Relaxed structures: Nb2NiSi2

In Nb2NiSi2, every Nb atom was replaced by V or Ta. Each began in the structure of Nb2NiSi2, and the atoms and the lattice relaxed within its symmetry.

Nb2NiSi2 (Immm), relaxed in optPBE-vdW (VASP):
{"group": "Immm", "cell": {"a": 3.657, "b": 5.102, "c": 7.767}, "sites": [["Nb", "4i", 0, 0, 0.2994], ["Ni", "2b", 0, 0.5, 0.5], ["Si", "4g", 0, 0.2659, 0]]}

V2NiSi2 (Immm), relaxed in PBEsol (our DFT code):
{"group": "Immm", "cell": {"a": 3.559, "b": 4.898, "c": 7.1}, "sites": [["Ni", "2b", 0, 0.5, 0.5], ["Si", "4g", 0, 0.2658, 0], ["V", "4i", 0, 0, 0.3043]]}

V2NiSi2 (Immm), relaxed in optPBE-vdW (VASP):
{"group": "Immm", "cell": {"a": 3.608, "b": 4.968, "c": 7.185}, "sites": [["Ni", "2b", 0, 0.5, 0.5], ["Si", "4g", 0, 0.2666, 0], ["V", "4i", 0, 0, 0.3043]]}

V2NiSi2 (Immm), relaxed in r2SCAN+rVV10 (our DFT code):
{"group": "Immm", "cell": {"a": 3.561, "b": 4.885, "c": 7.127}, "sites": [["Ni", "2b", 0, 0.5, 0.5], ["Si", "4g", 0, 0.2652, 0], ["V", "4i", 0, 0, 0.3043]]}

V2NiSi2 (Immm), relaxed in HSE06 (our DFT code):
{"group": "Immm", "cell": {"a": 3.555, "b": 4.88, "c": 7.108}, "sites": [["Ni", "2b", 0, 0.5, 0.5], ["Si", "4g", 0, 0.2644, 0], ["V", "4i", 0, 0, 0.3061]]}

Ta2NiSi2 (Immm), relaxed in PBEsol (our DFT code):
{"group": "Immm", "cell": {"a": 3.61, "b": 5.013, "c": 7.643}, "sites": [["Ni", "2b", 0, 0.5, 0.5], ["Si", "4g", 0, 0.2649, 0], ["Ta", "4i", 0, 0, 0.2993]]}

Ta2NiSi2 (Immm), relaxed in optPBE-vdW (VASP):
{"group": "Immm", "cell": {"a": 3.657, "b": 5.084, "c": 7.721}, "sites": [["Ni", "2b", 0, 0.5, 0.5], ["Si", "4g", 0, 0.2659, 0], ["Ta", "4i", 0, 0, 0.2991]]}

Ta2NiSi2 (Immm), relaxed in r2SCAN+rVV10 (our DFT code):
{"group": "Immm", "cell": {"a": 3.612, "b": 5.004, "c": 7.658}, "sites": [["Ni", "2b", 0, 0.5, 0.5], ["Si", "4g", 0, 0.2644, 0], ["Ta", "4i", 0, 0, 0.2993]]}

Ta2NiSi2 (Immm), relaxed in HSE06 (our DFT code):
{"group": "Immm", "cell": {"a": 3.613, "b": 5.015, "c": 7.675}, "sites": [["Ni", "2b", 0, 0.5, 0.5], ["Si", "4g", 0, 0.264, 0], ["Ta", "4i", 0, 0, 0.2996]]}

V2NiSi2 (Immm), held on the lattice of Nb2NiSi2, relaxed in r2SCAN (our DFT code):
{"group": "Immm", "cell": {"a": 3.627, "b": 5.039, "c": 7.734}, "sites": [["Ni", "2b", 0, 0.5, 0.5], ["Si", "4g", 0, 0.2655, 0], ["V", "4i", 0, 0, 0.3047]]}

V2NiSi2 (Immm), held on the lattice of Nb2NiSi2, relaxed in PBEsol (our DFT code):
{"group": "Immm", "cell": {"a": 3.612, "b": 5.031, "c": 7.688}, "sites": [["Ni", "2b", 0, 0.5, 0.5], ["Si", "4g", 0, 0.2661, 0], ["V", "4i", 0, 0, 0.3042]]}

V2NiSi2 (Immm), held on the lattice of Nb2NiSi2, relaxed in optPBE-vdW (VASP):
{"group": "Immm", "cell": {"a": 3.657, "b": 5.102, "c": 7.767}, "sites": [["Ni", "2b", 0, 0.5, 0.5], ["Si", "4g", 0, 0.2674, 0], ["V", "4i", 0, 0, 0.3041]]}

V2NiSi2 (Immm), held on the lattice of Nb2NiSi2, relaxed in r2SCAN+rVV10 (our DFT code):
{"group": "Immm", "cell": {"a": 3.62, "b": 5.028, "c": 7.72}, "sites": [["Ni", "2b", 0, 0.5, 0.5], ["Si", "4g", 0, 0.2655, 0], ["V", "4i", 0, 0, 0.3043]]}

V2NiSi2 (Immm), held on the lattice of Nb2NiSi2, relaxed in HSE06 (our DFT code):
{"group": "Immm", "cell": {"a": 3.613, "b": 5.029, "c": 7.712}, "sites": [["Ni", "2b", 0, 0.5, 0.5], ["Si", "4g", 0, 0.265, 0], ["V", "4i", 0, 0, 0.3077]]}
